Relaxed structures: PtPdGeSi

A uniaxial stress strained PtPdGeSi along [001]. Positive strain is tensile. Indices refer to the conventional cell of the ordered crystal (Pm). The atoms and the rest of the lattice relaxed, so that the only stress is the imposed one.

PtPdGeSi (Pm), relaxed in r2SCAN (VASP):
{"group": "Pm", "cell": {"a": 5.724, "b": 3.572, "c": 6.114, "beta": 90.02}, "sites": [["Ge", "1a", 0.6841, 0, 0.9214], ["Ge", "1b", 0.8154, 0.5, 0.4202], ["Pd", "1b", 0.0111, 0.5, 0.8031], ["Pd", "1b", 0.4893, 0.5, 0.6961], ["Pt", "1a", 0.0117, 0, 0.1878], ["Pt", "1a", 0.49, 0, 0.3104], ["Si", "1a", 0.1827, 0, 0.5773], ["Si", "1b", 0.3157, 0.5, 0.0836]]}

PtPdGeSi (Pm), -2% uniaxial strain along [001], relaxed in r2SCAN (VASP):
{"group": "Pm", "cell": {"a": 5.753, "b": 3.607, "c": 5.992, "beta": 90.04}, "sites": [["Ge", "1a", 0.6849, 0, 0.918], ["Ge", "1b", 0.8145, 0.5, 0.4171], ["Pd", "1b", 0.0109, 0.5, 0.8036], ["Pd", "1b", 0.4883, 0.5, 0.6964], ["Pt", "1a", 0.0128, 0, 0.1877], ["Pt", "1a", 0.4902, 0, 0.3112], ["Si", "1a", 0.1815, 0, 0.58], ["Si", "1b", 0.3169, 0.5, 0.0859]]}

PtPdGeSi (Pm), -2% uniaxial strain along [001], relaxed in PBEsol (VASP):
{"group": "Pm", "cell": {"a": 5.714, "b": 3.601, "c": 5.944, "beta": 90.03}, "sites": [["Ge", "1a", 0.6842, 0, 0.9149], ["Ge", "1b", 0.8158, 0.5, 0.4163], ["Pd", "1b", 0.0074, 0.5, 0.8063], ["Pd", "1b", 0.485, 0.5, 0.6937], ["Pt", "1a", 0.0152, 0, 0.1863], ["Pt", "1a", 0.4933, 0, 0.3126], ["Si", "1a", 0.1812, 0, 0.5832], ["Si", "1b", 0.318, 0.5, 0.0867]]}

PtPdGeSi (Pm), -1% uniaxial strain along [001], relaxed in r2SCAN (VASP):
{"group": "Pm", "cell": {"a": 5.738, "b": 3.59, "c": 6.053, "beta": 90.03}, "sites": [["Ge", "1a", 0.6845, 0, 0.9197], ["Ge", "1b", 0.815, 0.5, 0.4187], ["Pd", "1b", 0.011, 0.5, 0.8034], ["Pd", "1b", 0.4888, 0.5, 0.6962], ["Pt", "1a", 0.0122, 0, 0.1878], ["Pt", "1a", 0.4901, 0, 0.3108], ["Si", "1a", 0.1821, 0, 0.5787], ["Si", "1b", 0.3163, 0.5, 0.0848]]}

PtPdGeSi (Pm), -1% uniaxial strain along [001], relaxed in PBEsol (VASP):
{"group": "Pm", "cell": {"a": 5.703, "b": 3.581, "c": 6.005, "beta": 90.01}, "sites": [["Ge", "1a", 0.6838, 0, 0.9169], ["Ge", "1b", 0.8161, 0.5, 0.4182], ["Pd", "1b", 0.0076, 0.5, 0.8061], ["Pd", "1b", 0.4855, 0.5, 0.6936], ["Pt", "1a", 0.0147, 0, 0.1863], ["Pt", "1a", 0.4931, 0, 0.3122], ["Si", "1a", 0.1816, 0, 0.5815], ["Si", "1b", 0.3176, 0.5, 0.0852]]}

PtPdGeSi (Pm), +1% uniaxial strain along [001], relaxed in r2SCAN (VASP):
{"group": "Pm", "cell": {"a": 5.708, "b": 3.557, "c": 6.175, "beta": 90.01}, "sites": [["Ge", "1a", 0.6836, 0, 0.923], ["Ge", "1b", 0.8158, 0.5, 0.4217], ["Pd", "1b", 0.0113, 0.5, 0.8027], ["Pd", "1b", 0.4899, 0.5, 0.6961], ["Pt", "1a", 0.0111, 0, 0.1878], ["Pt", "1a", 0.4899, 0, 0.31], ["Si", "1a", 0.1835, 0, 0.5762], ["Si", "1b", 0.315, 0.5, 0.0826]]}

PtPdGeSi (Pm), +1% uniaxial strain along [001], relaxed in PBEsol (VASP):
{"group": "Pm", "cell": {"a": 5.677, "b": 3.545, "c": 6.126, "beta": 90.0}, "sites": [["Ge", "1a", 0.3168, 0, 0.0798], ["Ge", "1b", 0.1832, 0.5, 0.5786], ["Pd", "1b", 0.5134, 0.5, 0.3065], ["Pd", "1b", 0.9919, 0.5, 0.1945], ["Pt", "1a", 0.5074, 0, 0.6886], ["Pt", "1a", 0.9866, 0, 0.8136], ["Si", "1a", 0.8172, 0, 0.4212], ["Si", "1b", 0.6836, 0.5, 0.9173]]}

PtPdGeSi (Pm), +2% uniaxial strain along [001], relaxed in r2SCAN (VASP):
{"group": "Pm", "cell": {"a": 5.686, "b": 3.546, "c": 6.236, "beta": 90.0}, "sites": [["Ge", "1a", 0.6831, 0, 0.924], ["Ge", "1b", 0.8163, 0.5, 0.4228], ["Pd", "1b", 0.0113, 0.5, 0.8022], ["Pd", "1b", 0.4907, 0.5, 0.6961], ["Pt", "1a", 0.0102, 0, 0.1878], ["Pt", "1a", 0.4899, 0, 0.3096], ["Si", "1a", 0.1844, 0, 0.5755], ["Si", "1b", 0.3141, 0.5, 0.082]]}

PtPdGeSi (Pm), +2% uniaxial strain along [001], relaxed in PBEsol (VASP):
{"group": "Pm", "cell": {"a": 5.657, "b": 3.532, "c": 6.187, "beta": 90.01}, "sites": [["Ge", "1a", 0.6828, 0, 0.0785], ["Ge", "1b", 0.8173, 0.5, 0.5773], ["Pd", "1b", 0.0082, 0.5, 0.195], ["Pd", "1b", 0.4874, 0.5, 0.3065], ["Pt", "1a", 0.0125, 0, 0.8135], ["Pt", "1a", 0.4924, 0, 0.689], ["Si", "1a", 0.1837, 0, 0.4221], ["Si", "1b", 0.3157, 0.5, 0.9182]]}

PtPdGeSi (Pm), +2% uniaxial strain along [001], other dimensions held, relaxed in r2SCAN (VASP):
{"group": "Pm", "cell": {"a": 5.723, "b": 3.573, "c": 6.236, "beta": 90.02}, "sites": [["Ge", "1a", 0.6845, 0, 0.9234], ["Ge", "1b", 0.8148, 0.5, 0.4217], ["Pd", "1b", 0.0129, 0.5, 0.8016], ["Pd", "1b", 0.4916, 0.5, 0.6968], ["Pt", "1a", 0.0096, 0, 0.1884], ["Pt", "1a", 0.4883, 0, 0.309], ["Si", "1a", 0.1852, 0, 0.576], ["Si", "1b", 0.3131, 0.5, 0.0831]]}

PtPdGeSi (Pm), +2% uniaxial strain along [001], other dimensions held, relaxed in PBEsol (VASP):
{"group": "Pm", "cell": {"a": 5.691, "b": 3.562, "c": 6.187, "beta": 90.0}, "sites": [["Ge", "1a", 0.6837, 0, 0.9208], ["Ge", "1b", 0.8162, 0.5, 0.4214], ["Pd", "1b", 0.0095, 0.5, 0.8045], ["Pd", "1b", 0.4882, 0.5, 0.694], ["Pt", "1a", 0.012, 0, 0.1869], ["Pt", "1a", 0.4912, 0, 0.3106], ["Si", "1a", 0.1845, 0, 0.5786], ["Si", "1b", 0.3147, 0.5, 0.0831]]}
